Trigonal SrGaB2S6 from first principles

This crystal was derived from SrInB2O6 (R-3) by replacing In by Ga, then replacing O by S.

How was it computed?
We optimised the atoms and lattice with plane-wave r2SCAN in our DFT code, keeping the symmetry. For comparison we relaxed it with the hybrid HSE06 (our DFT code), PBEsol (our DFT code) and the machine-learned potential SevenNet-0.

Computing times, on virtual CPUs of a shared AMD EPYC server
Method | k-points | One run
r2SCAN (our DFT code) | 8×8×8 | 1.8 min on 1 CPU
PBEsol (our DFT code) | 8×8×8 | 70 s on 1 CPU
TM (VASP) | 8×8×8 | not given
r2SCAN (our DFT code, second run) | 8×8×8 | 80 s on 1 CPU
HSE06 (our DFT code) | 8×8×8 | 39 s on 12 CPUs
SevenNet-0 | n/a | under 1 s on 1 CPU
One run is the wall time to compute the 10-atom cell from scratch, at fixed geometry with those k-points, plus any analysis of its bands, orbitals and charges, which differs between methods.

The formation energy's elemental references include the S8 molecule. HSE06 tends to make a metal's bands too wide and its moments too large, so a GGA is often nearer to measurement. The density of states is a broadened average over interpolated bands, and can be 20% or more from the value at the Fermi level itself.

What does the calculation predict?
Property | r2SCAN | HSE06 | PBEsol | SevenNet-0
Formation energy (eV/atom) | −0.779 | −0.665 | −0.655 | −0.700
Volume per atom (Å³) | 21.52 | 21.54 | 21.00 | 21.97
Bulk modulus (GPa) | n/a | n/a | n/a | 46
Density of states within 0.4 eV of E_F (states/eV per atom) | 0.64 | 0.56 | 0.62 | n/a

It has no band gap in r2SCAN, and the states at the Fermi level are mainly S p. It has none in HSE06 either.

What is known of its stability?
At 0 K, r2SCAN finds no imaginary vibration at the zone centre, though PBEsol finds almost no stiffness against one strain.

Where are the atoms?
The crystal is trigonal (R-3). Its primitive cell in extended XYZ format, in Å:
10
Lattice="2.9781 -5.1582 0 2.9781 5.1582 0 -2.9781 -1.7194 7.006" pbc="T T T"
B 0 0 4.888
B 2.978 -1.719 2.118
S 0.795 -1.621 4.973
S 2.183 -0.099 2.033
S 1.006 1.499 4.973
S 1.972 -3.218 2.033
S 1.177 -5.036 4.973
S 1.801 3.317 2.033
Sr 0 0 0
Ga 0 -3.439 3.503